Computed properties of YRhInGa4 (P4/mmm)

This crystal was modelled from YIrInGa4 (P4/mmm) by replacing Ir by Rh.

r2SCAN: meta-GGA DFT (our DFT code), gave the structure
PBEsol: plane-wave DFT (our DFT code), relaxed for itself
SevenNet-0: machine-learned potential, relaxed for itself

Computing times, on virtual CPUs of a shared AMD EPYC server
Method | k-points | One run
r2SCAN (our DFT code) | 8×8×5 | 42 s on 1 CPU
PBEsol (our DFT code) | 8×8×5 | 26 s on 1 CPU
MS1 (VASP) | 8×8×5 | not given
MS2 (VASP) | 8×8×5 | not given
HSE06 (our DFT code) | 7×7×4 | 40 s on 4 CPUs
HSE03+SOC (our DFT code) | 7×7×4 | 1.8 min on 12 CPUs
SevenNet-0 | n/a | under 1 s on 1 CPU
One run is the wall time to compute the 7-atom cell from scratch, at fixed geometry with those k-points, plus any analysis of its bands, orbitals and charges, which differs between methods.

The resistivity is only the part that phonons cause in a perfect, ordered crystal, by the Boltzmann equation with harmonic phonons and no thermal expansion. In tests, half of 74 compounds measured 1.1 to 2 times r2SCAN's value, or 1.2 to 2.1 times PBEsol's, in part from their defects. A quarter measured more, carbides often several times as much, and a few about a third less than was computed. The mean over directions is the inverse of the mean conductivity, and is near a polycrystal's value. The density of states is a broadened average over interpolated bands, and can be 20% or more from the value at the Fermi level itself.

Property | Method and value
Formation energy (eV/atom) | r2SCAN gives −0.608, PBEsol gives −0.591, SevenNet-0 gives −0.568
Volume per atom (Å³) | r2SCAN gives 18.87, PBEsol gives 18.49, SevenNet-0 gives 19.38
Resistivity from phonons at 300 K (mean over directions), in μΩ cm | r2SCAN gives 14.9, PBEsol gives 14.2
Bulk modulus (GPa) | PBEsol gives 95, SevenNet-0 gives 79
Density of states at E_F (states/eV per atom) | r2SCAN gives 0.25, PBEsol gives 0.27

It has no band gap in r2SCAN. It has none in HSE06 or HSE03+SOC either.

At 0 K, r2SCAN finds no imaginary vibration in a supercell of 126 atoms.

data_YRhInGa4
_symmetry_space_group_name_H-M 'P4/mmm'
_symmetry_Int_Tables_number 123
_cell_length_a 4.396
_cell_length_b 4.396
_cell_length_c 6.833
_cell_angle_alpha 90
_cell_angle_beta 90
_cell_angle_gamma 90
loop_
_atom_site_label
_atom_site_fract_x
_atom_site_fract_y
_atom_site_fract_z
Ga1 0 0.5 0.3086
Y1 0 0 0
In1 0.5 0.5 0
Rh1 0 0 0.5